Relaxed structures from a DFT study of interstitial Na in C (Fd-3m)

They can include metastable forms and reference structures, such as a clean host or a free molecule. Learned potentials proposed many of the starting structures, and made any amorphous part.

A periodic cell (C128Na, charge -1), relaxed in DD-RSH-CAM:
129
Lattice="7.1195 -7.1195 0 7.1195 0 7.1195 0 -7.1195 7.1195" pbc="T T T"
C 6.702 -5.782 1.346
C 4.916 -4.003 1.345
C 3.139 -2.227 1.349
C 1.363 -0.443 1.349
C 5.81 -6.676 2.233
C 4.017 -4.895 2.227
C 2.245 -3.118 2.237
C 7.587 -8.436 2.259
C 6.712 -7.586 3.109
C 4.916 -5.79 3.104
C 8.512 -5.798 3.096
C 3.131 -4.002 3.121
C 6.704 -4.005 3.108
C 1.363 -2.226 3.132
C 4.923 -2.218 3.127
C 3.15 -0.448 3.127
C 7.647 -6.758 3.937
C 5.817 -4.912 3.922
C 7.589 -10.234 4.024
C 5.809 -8.461 4.018
C 9.381 -8.47 4.019
C 4.029 -6.673 4.021
C 2.243 -4.894 4.018
C 4.006 -3.094 4.001
C 6.874 -5.928 4.769
C 6.702 -9.348 4.912
C 4.916 -7.59 4.906
C 8.512 -7.598 4.897
C 3.128 -5.785 4.91
C 10.275 -5.791 4.904
C 1.36 -4.003 4.913
C 8.517 -4.049 4.874
C 4.854 -3.939 4.858
C 3.139 -2.219 4.912
C 6.7 -2.21 4.935
C 4.92 -0.44 4.914
C 7.854 -5.137 5.56
C 7.587 -12.013 5.801
C 5.807 -10.236 5.801
C 9.366 -10.232 5.803
C 4.017 -8.468 5.799
C 7.598 -8.468 5.796
C 11.133 -8.433 5.811
C 5.817 -6.771 5.784
C 2.243 -6.676 5.8
C 9.405 -6.71 5.807
C 3.983 -4.893 5.801
Na 6.046 -4.854 5.836
C 5.779 -2.974 5.888
C 8.518 -5.823 6.646
C 6.699 -11.123 6.691
C 4.916 -9.35 6.691
C 8.481 -9.345 6.691
C 3.131 -7.573 6.693
C 6.705 -7.587 6.69
C 10.269 -7.571 6.686
C 1.36 -5.782 6.691
C 12.037 -5.781 6.69
C 3.128 -3.996 6.698
C 10.249 -4.008 6.686
C 4.881 -2.159 6.71
C 8.473 -2.225 6.702
C 6.698 -0.433 6.699
C 4.856 -5.837 6.754
C 6.522 -3.678 7.016
C 7.589 -13.79 7.58
C 5.806 -12.013 7.578
C 9.366 -12.011 7.582
C 4.022 -10.239 7.575
C 7.588 -10.234 7.58
C 11.132 -10.217 7.597
C 2.245 -8.457 7.577
C 5.809 -8.463 7.582
C 9.363 -8.449 7.582
C 12.92 -8.419 7.607
C 4.007 -6.694 7.599
C 7.581 -6.659 7.565
C 11.142 -6.669 7.58
C 9.349 -4.894 7.561
C 5.78 -4.808 7.72
C 7.583 -3.034 7.661
C 8.481 -11.123 8.469
C 6.698 -9.344 8.47
C 10.245 -9.335 8.479
C 4.923 -7.568 8.476
C 8.468 -7.556 8.466
C 12.035 -7.547 8.477
C 3.139 -5.783 8.476
C 6.7 -5.76 8.484
C 10.245 -5.778 8.459
C 4.881 -3.985 8.535
C 8.472 -3.993 8.469
C 6.714 -2.167 8.527
C 9.381 -13.796 9.344
C 7.598 -12.018 9.346
C 11.133 -12.004 9.38
C 5.809 -10.232 9.352
C 9.363 -10.233 9.366
C 12.92 -10.207 9.394
C 4.034 -8.456 9.358
C 7.584 -8.452 9.362
C 11.142 -8.446 9.368
C 5.811 -6.667 9.364
C 9.36 -6.669 9.357
C 7.589 -4.884 9.367
C 10.269 -11.127 10.244
C 8.468 -9.348 10.259
C 12.035 -9.336 10.266
C 6.698 -7.561 10.253
C 10.252 -7.56 10.253
C 4.92 -5.781 10.254
C 8.476 -5.778 10.251
C 6.698 -3.995 10.261
C 11.158 -13.794 11.14
C 9.404 -12.007 11.105
C 12.927 -12.01 11.145
C 11.142 -10.234 11.145
C 9.36 -8.456 11.145
C 5.811 -8.45 11.147
C 7.586 -6.671 11.143
C 7.58 -10.25 11.156
C 12.037 -11.124 12.033
C 10.244 -9.355 12.037
C 8.475 -7.563 12.036
C 6.698 -5.781 12.033
C 12.927 -13.789 12.924
C 11.148 -12.016 12.918
C 9.349 -10.252 12.92
C 7.589 -8.447 12.93

A periodic cell (C128Na, charge -2, net moment 1 μB), relaxed in DD-RSH-CAM:
129
Lattice="7.1195 -7.1195 0 7.1195 0 7.1195 0 -7.1195 7.1195" pbc="T T T"
C 6.674 -5.775 1.318
C 4.907 -4.015 1.311
C 3.125 -2.212 1.322
C 1.335 -0.426 1.324
C 7.559 -8.454 2.206
C 5.764 -6.728 2.16
C 3.961 -4.96 2.151
C 2.227 -3.111 2.206
C 4.756 -6.043 2.937
C 6.665 -7.607 3.054
C 8.42 -5.762 3.107
C 3.096 -3.971 3.091
C 1.335 -2.215 3.096
C 4.881 -2.184 3.094
C 3.106 -0.424 3.096
Na 5.15 -4.346 3.568
C 7.51 -6.723 3.947
C 3.885 -2.965 3.92
C 7.567 -10.232 3.985
C 5.762 -8.486 3.972
C 9.314 -8.419 3.992
C 3.968 -6.738 3.951
C 2.239 -4.881 3.986
C 6.399 -6.147 4.675
C 6.668 -9.354 4.868
C 4.824 -7.653 4.876
C 8.421 -7.551 4.855
C 3.153 -5.774 4.859
C 10.215 -5.763 4.871
C 1.347 -3.998 4.873
C 8.504 -3.898 4.886
C 3.092 -2.183 4.855
C 6.684 -2.187 4.892
C 4.888 -0.424 4.875
C 6.406 -4.88 5.06
C 5.274 -4.213 5.419
C 9.296 -6.64 5.739
C 7.571 -12.005 5.761
C 5.781 -10.237 5.764
C 9.358 -10.223 5.752
C 3.973 -8.489 5.765
C 7.554 -8.458 5.755
C 11.108 -8.429 5.757
C 5.69 -6.816 5.751
C 2.244 -6.655 5.759
C 4.062 -4.924 5.827
C 7.589 -4.615 5.824
C 5.846 -3.016 5.928
C 6.679 -11.122 6.649
C 8.456 -9.342 6.64
C 6.647 -7.587 6.642
C 10.209 -7.54 6.634
C 1.352 -5.77 6.648
C 12.008 -5.775 6.647
C 8.395 -5.724 6.611
C 3.148 -3.999 6.641
C 4.888 -9.354 6.658
C 3.12 -7.559 6.66
C 4.895 -5.847 6.701
C 10.234 -3.987 6.655
C 4.892 -2.178 6.677
C 8.477 -2.179 6.677
C 6.68 -0.421 6.656
C 6.766 -3.847 6.817
C 7.569 -13.772 7.546
C 5.786 -12.013 7.541
C 9.37 -11.998 7.524
C 7.571 -10.227 7.53
C 11.129 -10.219 7.542
C 5.782 -8.453 7.538
C 9.333 -8.441 7.529
C 12.898 -8.436 7.54
C 11.105 -6.671 7.52
C 7.53 -6.647 7.51
C 9.313 -4.876 7.52
C 4.009 -10.237 7.557
C 2.235 -8.426 7.555
C 4.007 -6.688 7.57
C 5.816 -4.88 7.585
C 7.615 -3.035 7.638
C 8.485 -11.124 8.4
C 6.676 -9.319 8.41
C 10.232 -9.339 8.424
C 4.896 -7.559 8.438
C 12.016 -7.582 8.394
C 8.436 -7.541 8.407
C 3.115 -5.776 8.439
C 6.678 -5.772 8.448
C 10.194 -5.78 8.391
C 4.899 -3.997 8.441
C 8.469 -3.978 8.455
C 6.685 -2.191 8.46
C 9.331 -13.77 9.339
C 7.59 -11.976 9.309
C 11.119 -12.003 9.327
C 5.844 -10.19 9.3
C 9.345 -10.217 9.312
C 12.904 -10.228 9.327
C 11.113 -8.459 9.307
C 4.014 -8.429 9.32
C 7.563 -8.425 9.309
C 5.782 -6.664 9.33
C 9.322 -6.67 9.305
C 7.572 -4.883 9.333
C 6.889 -10.968 10.096
C 10.224 -11.114 10.211
C 12.003 -9.356 10.204
C 8.476 -9.291 10.21
C 10.199 -7.585 10.207
C 6.675 -7.548 10.216
C 4.89 -5.774 10.217
C 8.461 -5.772 10.214
C 6.677 -3.998 10.218
C 11.111 -13.775 11.106
C 9.323 -11.987 11.118
C 12.901 -12.006 11.104
C 7.616 -10.159 11.075
C 11.113 -10.233 11.101
C 5.779 -8.434 11.115
C 9.34 -8.438 11.091
C 7.568 -6.659 11.104
C 12.009 -11.12 11.992
C 10.229 -9.336 11.996
C 8.467 -7.542 11.993
C 6.678 -5.772 11.993
C 12.901 -13.778 12.882
C 11.114 -12.003 12.882
C 9.371 -10.186 12.888
C 7.576 -8.419 12.888

A periodic cell (C128Na, charge -3), relaxed in DD-RSH-CAM:
129
Lattice="7.1195 -7.1195 0 7.1195 0 7.1195 0 -7.1195 7.1195" pbc="T T T"
C 6.674 -5.773 1.317
C 4.902 -4.016 1.311
C 3.124 -2.212 1.32
C 1.334 -0.424 1.325
C 3.954 -4.967 2.139
C 7.554 -8.447 2.208
C 5.758 -6.711 2.162
C 2.224 -3.111 2.202
C 4.707 -6.035 2.877
C 6.666 -7.593 3.062
C 8.419 -5.765 3.113
C 3.093 -3.958 3.087
C 1.333 -2.211 3.095
C 4.874 -2.19 3.093
C 3.106 -0.427 3.097
Na 5.148 -4.381 3.607
C 3.971 -6.721 3.939
C 3.87 -2.961 3.901
C 7.566 -10.229 3.985
C 5.763 -8.479 3.973
C 9.317 -8.423 3.997
C 7.521 -6.729 3.964
C 2.24 -4.876 3.983
C 6.448 -6.166 4.725
C 3.096 -2.19 4.848
C 6.667 -9.352 4.867
C 4.826 -7.644 4.874
C 8.431 -7.557 4.855
C 3.155 -5.77 4.856
C 10.216 -5.762 4.87
C 1.348 -3.998 4.871
C 8.504 -3.894 4.886
C 6.683 -2.186 4.888
C 4.887 -0.427 4.874
C 6.423 -4.911 5.098
C 5.299 -4.232 5.442
C 9.297 -6.64 5.738
C 7.571 -12.003 5.76
C 5.78 -10.236 5.763
C 9.36 -10.224 5.752
C 3.971 -8.486 5.759
C 7.555 -8.459 5.756
C 11.107 -8.433 5.756
C 5.691 -6.826 5.752
C 2.246 -6.652 5.756
C 4.074 -4.921 5.826
C 7.6 -4.605 5.832
C 5.85 -3.022 5.923
C 6.678 -11.122 6.649
C 8.457 -9.343 6.641
C 6.644 -7.594 6.649
C 10.211 -7.54 6.633
C 1.352 -5.77 6.647
C 12.008 -5.776 6.646
C 8.395 -5.72 6.607
C 3.153 -4.001 6.638
C 4.885 -9.353 6.656
C 3.12 -7.558 6.658
C 4.896 -5.854 6.704
C 10.232 -3.986 6.652
C 4.896 -2.182 6.672
C 8.478 -2.175 6.677
C 6.679 -0.421 6.654
C 6.771 -3.839 6.821
C 7.568 -13.77 7.546
C 5.785 -12.011 7.541
C 9.371 -11.997 7.522
C 7.571 -10.229 7.532
C 11.131 -10.22 7.539
C 5.783 -8.459 7.541
C 9.334 -8.441 7.529
C 12.898 -8.438 7.535
C 11.103 -6.67 7.518
C 7.527 -6.646 7.508
C 9.308 -4.876 7.516
C 4.008 -10.237 7.553
C 2.235 -8.423 7.554
C 4.007 -6.69 7.571
C 5.82 -4.88 7.588
C 7.617 -3.028 7.643
C 8.485 -11.127 8.402
C 6.671 -9.325 8.414
C 10.235 -9.338 8.425
C 4.895 -7.562 8.438
C 12.023 -7.579 8.393
C 8.434 -7.541 8.406
C 3.115 -5.777 8.439
C 10.184 -5.772 8.384
C 4.901 -3.998 8.441
C 6.678 -5.771 8.452
C 8.467 -3.975 8.452
C 6.686 -2.187 8.461
C 9.331 -13.769 9.341
C 7.585 -11.977 9.314
C 11.118 -12.002 9.327
C 5.838 -10.199 9.307
C 9.345 -10.218 9.312
C 12.904 -10.225 9.327
C 11.115 -8.455 9.307
C 4.016 -8.429 9.318
C 7.56 -8.428 9.308
C 5.782 -6.665 9.331
C 9.319 -6.668 9.302
C 7.571 -4.881 9.333
C 6.879 -10.971 10.095
C 10.224 -11.114 10.212
C 12.005 -9.351 10.204
C 8.473 -9.293 10.21
C 10.199 -7.579 10.209
C 6.672 -7.55 10.216
C 4.889 -5.773 10.217
C 8.46 -5.77 10.213
C 6.677 -3.995 10.217
C 11.111 -13.775 11.106
C 9.322 -11.986 11.118
C 12.902 -12.005 11.104
C 7.61 -10.163 11.073
C 11.114 -10.23 11.1
C 5.776 -8.438 11.111
C 9.337 -8.438 11.089
C 7.567 -6.658 11.102
C 12.008 -11.118 11.991
C 10.227 -9.334 11.994
C 8.467 -7.54 11.991
C 6.678 -5.773 11.993
C 12.9 -13.778 12.88
C 11.114 -12.003 12.882
C 9.371 -10.183 12.886
C 7.576 -8.417 12.885

A periodic cell (C128Na, net moment 1 μB), relaxed in r2SCAN with forces of up to 0.13 eV/Å left:
129
Lattice="7.1195 -7.1195 0 7.1195 0 7.1195 0 -7.1195 7.1195" pbc="T T T"
C 4.893 -4.003 1.348
C 3.12 -2.229 1.338
C 1.347 -0.449 1.348
C 6.685 -5.79 1.352
C 7.566 -8.455 2.228
C 5.784 -6.676 2.233
C 3.998 -4.897 2.233
C 2.223 -3.119 2.229
C 6.676 -7.563 3.117
C 4.893 -5.786 3.119
C 8.448 -5.785 3.112
C 3.111 -4.011 3.12
C 6.673 -4.007 3.117
C 1.334 -2.229 3.119
C 4.893 -2.238 3.113
C 3.085 -0.474 3.089
C 7.561 -10.229 3.997
C 9.331 -8.467 4.004
C 5.78 -8.444 4
C 4 -6.674 4.007
C 7.559 -6.675 4.005
C 2.218 -4.9 4.009
C 5.781 -4.897 4.007
C 3.998 -3.124 4.007
C 6.677 -9.335 4.888
C 4.894 -7.561 4.894
C 8.446 -7.57 4.895
C 3.115 -5.788 4.898
C 6.673 -5.785 4.895
C 10.159 -5.784 4.893
C 1.326 -4.019 4.895
C 4.893 -4.01 4.896
C 8.448 -4.003 4.894
C 3.104 -2.241 4.897
C 6.685 -2.243 4.9
C 4.902 -0.563 4.912
C 7.603 -12.047 5.818
C 5.784 -10.214 5.771
C 9.33 -10.244 5.781
C 4.003 -8.451 5.784
C 7.558 -8.454 5.782
C 11.114 -8.486 5.794
C 2.238 -6.684 5.794
C 5.781 -6.674 5.784
C 9.322 -6.681 5.79
C 4 -4.897 5.784
C 7.56 -4.896 5.784
C 5.784 -3.123 5.785
C 6.668 -11.139 6.665
C 4.895 -9.34 6.674
C 8.447 -9.348 6.671
C 3.123 -7.568 6.677
C 6.671 -7.564 6.673
C 10.232 -7.567 6.676
C 1.368 -5.787 6.708
C 4.894 -5.784 6.671
C 8.446 -5.786 6.68
C 3.109 -4.007 6.67
C 6.676 -4.007 6.672
C 10.204 -3.979 6.703
C 4.896 -2.237 6.68
C 8.466 -2.239 6.678
C 12.022 -5.802 6.793
C 6.733 -0.525 6.754
C 7.591 -13.808 7.599
C 5.788 -12.013 7.597
C 9.347 -12.018 7.571
C 4.003 -10.229 7.574
C 7.552 -10.238 7.559
C 11.116 -10.231 7.552
C 2.231 -8.459 7.569
C 5.78 -8.454 7.564
C 9.334 -8.455 7.564
C 12.911 -8.477 7.586
C 4.003 -6.674 7.561
C 7.558 -6.673 7.563
C 11.114 -6.684 7.596
C 5.78 -4.89 7.554
C 9.331 -4.894 7.577
C 7.566 -3.119 7.564
C 10.228 -9.34 8.449
C 3.103 -5.779 8.436
C 6.677 -5.779 8.444
C 4.889 -3.984 8.422
C 6.676 -2.215 8.444
C 8.448 -11.125 8.451
C 6.669 -9.345 8.454
C 4.895 -7.564 8.45
C 8.447 -7.562 8.457
C 12.015 -7.571 8.466
C 10.223 -5.787 8.47
C 8.453 -4.01 8.458
C 9.337 -13.795 9.338
C 7.562 -12.015 9.349
C 11.088 -11.994 9.285
C 5.78 -10.237 9.347
C 9.328 -10.228 9.337
C 12.91 -10.184 9.294
C 4.003 -8.464 9.338
C 7.552 -8.45 9.348
C 11.116 -8.443 9.34
C 5.785 -6.661 9.324
C 7.561 -4.888 9.339
C 9.331 -6.671 9.353
C 4.873 -5.719 10.093
C 10.22 -11.11 10.22
C 8.448 -9.342 10.234
C 12.008 -9.313 10.212
C 6.668 -7.556 10.248
C 10.229 -7.561 10.236
C 8.446 -5.786 10.248
C 6.686 -3.927 10.155
C 12.807 -11.747 10.856
C 11.037 -13.859 11.049
C 9.322 -12.005 11.115
C 7.562 -10.239 11.125
C 11.088 -10.175 11.104
C 5.788 -8.487 11.123
C 9.348 -8.462 11.127
C 7.604 -6.709 11.156
C 11.991 -10.984 11.948
Na 12.175 -12.885 11.997
C 10.222 -9.326 12.008
C 8.488 -7.599 12.016
C 6.905 -5.96 12.188
C 9.337 -10.228 12.905
C 7.591 -8.489 12.918
C 13.056 -13.936 13.046
C 11.036 -11.939 12.969

A periodic cell (C128Na, net moment 1 μB), relaxed in r2SCAN with forces of up to 0.11 eV/Å left:
129
Lattice="7.1195 -7.1195 0 7.1195 0 7.1195 0 -7.1195 7.1195" pbc="T T T"
C 6.675 -5.785 1.327
C 4.89 -4.006 1.326
C 3.114 -2.228 1.331
C 1.337 -0.445 1.331
C 7.561 -8.443 2.235
C 5.783 -6.679 2.213
C 3.991 -4.895 2.209
C 2.22 -3.118 2.221
C 6.684 -7.586 3.093
C 4.887 -5.793 3.082
C 8.482 -5.797 3.081
C 3.102 -4.003 3.101
C 6.681 -4.003 3.083
C 1.337 -2.228 3.114
C 4.895 -2.218 3.104
C 3.122 -0.449 3.11
C 7.621 -6.752 3.927
C 5.789 -4.907 3.885
C 7.563 -10.236 4.006
C 5.783 -8.466 3.999
C 9.352 -8.468 4.001
C 4.002 -6.676 4.003
C 2.214 -4.895 3.999
C 3.97 -3.087 3.974
C 6.828 -5.925 4.753
C 4.806 -3.926 4.826
C 6.676 -9.352 4.894
C 4.887 -7.597 4.886
C 8.482 -7.598 4.881
C 3.094 -5.79 4.888
C 10.249 -5.793 4.886
C 1.331 -4.006 4.894
C 8.494 -4.034 4.862
C 3.108 -2.218 4.893
C 6.678 -2.205 4.907
C 4.895 -0.442 4.894
C 7.785 -5.06 5.62
C 7.56 -12.014 5.784
C 5.781 -10.238 5.784
C 9.335 -10.232 5.784
C 3.991 -8.47 5.783
C 7.572 -8.472 5.779
C 11.11 -8.437 5.789
C 5.79 -6.793 5.771
C 2.214 -6.679 5.783
C 9.375 -6.707 5.783
C 3.927 -4.894 5.784
Na 5.937 -4.879 5.798
C 5.762 -2.976 5.844
C 8.495 -5.818 6.645
C 6.673 -11.126 6.673
C 4.891 -9.353 6.673
C 8.454 -9.348 6.674
C 3.102 -7.577 6.675
C 6.682 -7.596 6.676
C 10.24 -7.57 6.67
C 1.331 -5.785 6.673
C 12.012 -5.783 6.672
C 3.094 -3.996 6.682
C 10.229 -4.009 6.67
C 4.863 -2.167 6.692
C 8.453 -2.22 6.682
C 6.673 -0.435 6.678
C 4.808 -5.852 6.752
C 6.595 -3.749 6.929
C 7.557 -6.667 7.55
C 7.563 -13.792 7.562
C 5.781 -12.014 7.56
C 9.335 -12.014 7.566
C 3.998 -10.239 7.559
C 7.561 -10.236 7.562
C 11.109 -10.222 7.576
C 2.221 -8.457 7.56
C 5.782 -8.467 7.566
C 9.337 -8.452 7.564
C 12.895 -8.423 7.585
C 3.971 -6.704 7.591
C 11.117 -6.67 7.562
C 9.333 -4.894 7.551
C 7.574 -3.035 7.643
C 5.762 -4.836 7.702
C 10.223 -5.781 8.445
C 8.454 -11.125 8.45
C 6.673 -9.347 8.452
C 10.222 -9.338 8.46
C 4.895 -7.574 8.46
C 8.446 -7.561 8.45
C 12.008 -7.552 8.458
C 3.108 -5.786 8.461
C 6.678 -5.773 8.474
C 4.864 -3.987 8.512
C 8.452 -3.997 8.459
C 6.68 -2.175 8.504
C 9.353 -13.797 9.33
C 7.572 -12.019 9.327
C 5.781 -10.231 9.331
C 9.337 -10.235 9.347
C 4.006 -8.457 9.341
C 7.558 -8.455 9.344
C 11.117 -8.45 9.348
C 5.784 -6.675 9.348
C 9.335 -6.671 9.341
C 11.111 -12.009 9.36
C 12.895 -10.213 9.374
C 7.565 -4.888 9.353
C 10.24 -11.128 10.229
C 8.446 -9.348 10.238
C 12.008 -9.341 10.246
C 6.673 -7.564 10.235
C 10.227 -7.564 10.234
C 4.896 -5.784 10.237
C 8.45 -5.783 10.234
C 6.672 -4 10.243
C 11.13 -13.797 11.121
C 9.375 -12.015 11.091
C 12.901 -12.013 11.127
C 7.557 -10.248 11.132
C 11.117 -10.236 11.128
C 9.335 -8.457 11.127
C 5.783 -8.45 11.124
C 7.56 -6.674 11.124
C 12.012 -11.126 12.015
C 10.223 -9.354 12.018
C 8.45 -7.564 12.016
C 6.673 -5.784 12.014
C 12.901 -13.79 12.904
C 11.123 -12.017 12.901
C 9.333 -10.247 12.905
C 7.565 -8.445 12.91
